Relaxed structures: Fe12Co3Ni

In Fe12Co3Ni, every Co atom was replaced by Mn or Pd. Each began in the structure of Fe12Co3Ni, and the atoms and the lattice relaxed within its symmetry.

Fe12Co3Ni (Pm-3m), spin-polarized, relaxed in r2SCAN (our DFT code):
{"group": "Pm-3m", "cell": {"a": 5.683}, "sites": [["Co", "3d", 0, 0, 0.5], ["Fe", "1a", 0, 0, 0], ["Fe", "3c", 0, 0.5, 0.5], ["Fe", "8g", 0.2488, 0.2488, 0.2488], ["Ni", "1b", 0.5, 0.5, 0.5]]}

Fe12Co3Ni (Pm-3m), spin-polarized, relaxed in SOGGA (VASP):
{"group": "Pm-3m", "cell": {"a": 5.593}, "sites": [["Co", "3d", 0, 0, 0.5], ["Fe", "1a", 0, 0, 0], ["Fe", "3c", 0, 0.5, 0.5], ["Fe", "8g", 0.2488, 0.2488, 0.2488], ["Ni", "1b", 0.5, 0.5, 0.5]]}

Fe12Mn3Ni (Pm-3m), spin-polarized, relaxed in PBEsol (our DFT code):
{"group": "Pm-3m", "cell": {"a": 5.568}, "sites": [["Fe", "1a", 0, 0, 0], ["Fe", "3c", 0, 0.5, 0.5], ["Fe", "8g", 0.2479, 0.2479, 0.2479], ["Mn", "3d", 0, 0, 0.5], ["Ni", "1b", 0.5, 0.5, 0.5]]}

Fe12Mn3Ni (Pm-3m), spin-polarized, relaxed in SOGGA (VASP):
{"group": "Pm-3m", "cell": {"a": 5.554}, "sites": [["Fe", "1a", 0, 0, 0], ["Fe", "3c", 0, 0.5, 0.5], ["Fe", "8g", 0.248, 0.248, 0.248], ["Mn", "3d", 0, 0, 0.5], ["Ni", "1b", 0.5, 0.5, 0.5]]}

Fe12NiPd3 (Pm-3m), spin-polarized, relaxed in PBEsol (our DFT code):
{"group": "Pm-3m", "cell": {"a": 5.784}, "sites": [["Fe", "1a", 0, 0, 0], ["Fe", "3c", 0, 0.5, 0.5], ["Fe", "8g", 0.2563, 0.2563, 0.2563], ["Ni", "1b", 0.5, 0.5, 0.5], ["Pd", "3d", 0, 0, 0.5]]}

Fe12NiPd3 (Pm-3m), spin-polarized, relaxed in SOGGA (VASP):
{"group": "Pm-3m", "cell": {"a": 5.767}, "sites": [["Fe", "1a", 0, 0, 0], ["Fe", "3c", 0, 0.5, 0.5], ["Fe", "8g", 0.2561, 0.2561, 0.2561], ["Ni", "1b", 0.5, 0.5, 0.5], ["Pd", "3d", 0, 0, 0.5]]}

Fe12NiPd3 (Pm-3m), held on the lattice of Fe12Co3Ni, spin-polarized, relaxed in r2SCAN (our DFT code):
{"group": "Pm-3m", "cell": {"a": 5.683}, "sites": [["Fe", "1a", 0, 0, 0], ["Fe", "3c", 0, 0.5, 0.5], ["Fe", "8g", 0.2554, 0.2554, 0.2554], ["Ni", "1b", 0.5, 0.5, 0.5], ["Pd", "3d", 0, 0, 0.5]]}

Fe12NiPd3 (Pm-3m), held on the lattice of Fe12Co3Ni, spin-polarized, relaxed in PBEsol (our DFT code):
{"group": "Pm-3m", "cell": {"a": 5.608}, "sites": [["Fe", "1a", 0, 0, 0], ["Fe", "3c", 0, 0.5, 0.5], ["Fe", "8g", 0.2567, 0.2567, 0.2567], ["Ni", "1b", 0.5, 0.5, 0.5], ["Pd", "3d", 0, 0, 0.5]]}

Fe12NiPd3 (Pm-3m), held on the lattice of Fe12Co3Ni, spin-polarized, relaxed in SOGGA (VASP):
{"group": "Pm-3m", "cell": {"a": 5.593}, "sites": [["Fe", "1a", 0, 0, 0], ["Fe", "3c", 0, 0.5, 0.5], ["Fe", "8g", 0.2565, 0.2565, 0.2565], ["Ni", "1b", 0.5, 0.5, 0.5], ["Pd", "3d", 0, 0, 0.5]]}
